Relaxed structures: NbSn3S2Se6

In NbSn3S2Se6, every Nb atom was replaced by Mo or Re. Each began in the structure of NbSn3S2Se6, and the atoms and the lattice relaxed within its symmetry.

MoSn3S2Se6 (P3m1), unstable to distortion according to a learned potential, relaxed in r2SCAN+rVV10 (VASP):
{"group": "P3m1", "cell": {"a": 3.695, "c": 24.489}, "sites": [["Mo", "1a", 0, 0, 0.2555], ["S", "1b", "1/3", "2/3", 0.3075], ["S", "1b", "1/3", "2/3", 0.8131], ["Se", "1b", "1/3", "2/3", 0.0712], ["Se", "1b", "1/3", "2/3", 0.558], ["Se", "1c", "2/3", "1/3", 0.1929], ["Se", "1c", "2/3", "1/3", 0.4256], ["Se", "1c", "2/3", "1/3", 0.6874], ["Se", "1c", "2/3", "1/3", 0.9388], ["Sn", "1a", 0, 0, 0.0049], ["Sn", "1a", 0, 0, 0.4917], ["Sn", "1a", 0, 0, 0.7533]]}

MoSn3S2Se6 (P3m1), unstable to distortion according to a learned potential, relaxed in rev-vdW-DF2 (VASP):
{"group": "P3m1", "cell": {"a": 3.713, "c": 24.098}, "sites": [["Mo", "1a", 0, 0, 0.2549], ["S", "1b", "1/3", "2/3", 0.3078], ["S", "1b", "1/3", "2/3", 0.8155], ["Se", "1b", "1/3", "2/3", 0.0744], ["Se", "1b", "1/3", "2/3", 0.5597], ["Se", "1c", "2/3", "1/3", 0.191], ["Se", "1c", "2/3", "1/3", 0.4229], ["Se", "1c", "2/3", "1/3", 0.6856], ["Se", "1c", "2/3", "1/3", 0.9376], ["Sn", "1a", 0, 0, 0.0059], ["Sn", "1a", 0, 0, 0.4911], ["Sn", "1a", 0, 0, 0.7537]]}

ReSn3S2Se6 (P3m1), unstable to distortion according to a learned potential, relaxed in rev-vdW-DF2 (VASP):
{"group": "P3m1", "cell": {"a": 3.758, "c": 23.69}, "sites": [["Re", "1a", 0, 0, 0.2599], ["S", "1b", "1/3", "2/3", 0.299], ["S", "1b", "1/3", "2/3", 0.8157], ["Se", "1b", "1/3", "2/3", 0.0765], ["Se", "1b", "1/3", "2/3", 0.5586], ["Se", "1c", "2/3", "1/3", 0.1957], ["Se", "1c", "2/3", "1/3", 0.4205], ["Se", "1c", "2/3", "1/3", 0.6848], ["Se", "1c", "2/3", "1/3", 0.9386], ["Sn", "1a", 0, 0, 0.0075], ["Sn", "1a", 0, 0, 0.4896], ["Sn", "1a", 0, 0, 0.7535]]}
